Computed properties of FeRh3Al2 (P4/mmm)

The starting structure is a calculated one from the Alexandria database (agm005791736).

We optimised the atoms and lattice with plane-wave r2SCAN in our DFT code, keeping the symmetry. We then ran the hybrid HSE06 (our DFT code) on the result. For comparison we relaxed it with PBEsol (our DFT code) and the machine-learned potential MACE-MPA-0.

Computing times, on virtual CPUs of a shared AMD EPYC server
Method | k-points | One run
r2SCAN (our DFT code) | 13×13×5 | 70 s on 1 CPU
r2SCAN (VASP) | 13×13×5 | not given
PBEsol (our DFT code) | 13×13×5 | 40 s on 1 CPU
r2SCAN (our DFT code, second run) | 13×13×5 | 69 s on 2 CPUs
HSE06 (our DFT code) | 12×12×5 | 54 s on 12 CPUs
MACE-MPA-0 | n/a | under 1 s on 1 CPU
PBEsol+DMFT (w2dynamics) | 12×12×4 | not given
One run is the wall time to compute the 6-atom cell from scratch, at fixed geometry with those k-points, plus any analysis of its bands, orbitals and charges, which differs between methods. DMFT's k-points and times are for primitive cells, which can have fewer atoms, and one run covers its bands and all the iterations of its loop.

HSE06 tends to make a metal's bands too wide and its moments too large, so a GGA is often nearer to measurement. The density of states is a broadened average over interpolated bands, and can be 20% or more from the value at the Fermi level itself. Bulk FeRh3Al2 was computed with parallel spins. At its relaxed geometry under PBEsol, the lower of two antiparallel starts ends within 15 meV per magnetic atom, so the true order is left open.

Formation energy (eV/atom): r2SCAN gives −0.861, PBEsol gives −0.729, MACE-MPA-0 gives −0.762
Spin moment per atom (μB): r2SCAN gives 0.73, HSE06 gives 0.77, PBEsol gives 0.68
Volume per atom (Å³): r2SCAN gives 13.27, PBEsol gives 13.06, MACE-MPA-0 gives 13.58
Bulk modulus (GPa): PBEsol gives 215, MACE-MPA-0 gives 208
Density of states at E_F (states/eV per atom): r2SCAN gives 0.35, HSE06 gives 0.26, PBEsol gives 0.51
Shear modulus (GPa): PBEsol gives 101, MACE-MPA-0 gives 93

It has no band gap in r2SCAN, and the states at the Fermi level are mainly Rh d and Fe d. It has none in HSE06 either. Dynamical mean-field theory (PBEsol+DMFT in w2dynamics; U = 6.6 eV and J = 0.82 eV on Fe d; U = 4.5 eV and J = 0.67 eV on Rh d) describes the paramagnet at 600 K. Such results depend on U and J. The paramagnet is a bad metal, in which d electrons of Fe scatter too strongly to form quasiparticles, so it has no mass enhancement. It has unscreened d moments of up to 3.0 μB.

At 0 K, PBEsol finds no imaginary vibration at the zone centre.

data_FeRh3Al2
_symmetry_space_group_name_H-M 'P4/mmm'
_symmetry_Int_Tables_number 123
_cell_length_a 2.978
_cell_length_b 2.978
_cell_length_c 8.977
_cell_angle_alpha 90
_cell_angle_beta 90
_cell_angle_gamma 90
loop_
_atom_site_label
_atom_site_fract_x
_atom_site_fract_y
_atom_site_fract_z
Al1 0 0 0.3328
Fe1 0 0 0
Rh1 0.5 0.5 0.5
Rh2 0.5 0.5 0.1693